Monoclinic NbV2Ga2 from first principles

The starting structure is a calculated one from the Alexandria database (agm003393674).

Structure relaxed by r2SCAN in our DFT code. Also run on that structure: the hybrid HSE06 (our DFT code). Relaxed separately: PBEsol (our DFT code) and the machine-learned potential PET-OMat-S.

Computing times, on virtual CPUs of a shared AMD EPYC server
Method | k-points | One run
r2SCAN (our DFT code) | 11×11×11 | 1.7 min on 1 CPU
r2SCAN (VASP) | 11×11×11 | not given
PBEsol (our DFT code) | 11×11×11 | 60 s on 1 CPU
r2SCAN-L (VASP) | 11×11×11 | not given
r2SCAN (our DFT code, second run) | 11×11×11 | 98 s on 1 CPU
HSE06 (our DFT code) | 10×10×10 | 50 s on 8 CPUs
HSE03 (our DFT code) | 10×10×10 | 49 s on 8 CPUs
PET-OMat-S | n/a | under 1 s on 1 CPU
PBEsol+DMFT (w2dynamics) | 12×12×12 | not given
One run is the wall time to compute the 5-atom cell from scratch, at fixed geometry with those k-points, plus any analysis of its bands, orbitals and charges, which differs between methods. DMFT's k-points and times are for primitive cells, which can have fewer atoms, and one run covers its bands and all the iterations of its loop.

HSE06 tends to make a metal's bands too wide and its moments too large, so a GGA is often nearer to measurement. The density of states is a broadened average over interpolated bands, and can be 20% or more from the value at the Fermi level itself.

The crystal is monoclinic (C2/m). Its primitive cell in POSCAR format:
NbV2Ga2
1.0
0 -3.4004 0
-4.5065 1.7002 0.0099
-0.0727 -1.7002 -4.8535
V Ga Nb
2 2 1
Direct
0.2159 0.816 0.3843
0.7841 0.184 0.6157
0.5863 0.4017 0.2292
0.4137 0.5983 0.7708
0 0 0

Formation energy (eV/atom): r2SCAN gives −0.247, PBEsol gives −0.233, PET-OMat-S gives −0.187
Volume per atom (Å³): r2SCAN gives 14.88, PBEsol gives 14.61, PET-OMat-S gives 15.20
Bulk modulus (GPa): PBEsol gives 164, PET-OMat-S gives 146
Density of states at E_F (states/eV per atom): r2SCAN gives 0.52, HSE06 gives 0.38, PBEsol gives 0.58
Shear modulus (GPa): PBEsol gives 70, PET-OMat-S gives 62
Debye temperature from elasticity (K): PBEsol gives 414, PET-OMat-S gives 391
Highest phonon at Γ (cm⁻¹): PBEsol gives 284, PET-OMat-S gives 271

It has no band gap in r2SCAN, and the states at the Fermi level are mainly V d. It has none in HSE06 or HSE03 either. Dynamical mean-field theory (PBEsol+DMFT in w2dynamics; U = 3 eV and J = 0.48 eV on Nb d; U = 4.9 eV and J = 0.64 eV on V d) describes the paramagnet at 600 K. Such results depend on U and J. The paramagnet is a Fermi liquid. It has a mass enhancement of 1.3 and no large unscreened d moment.

At 0 K, PBEsol finds no imaginary vibration at the zone centre.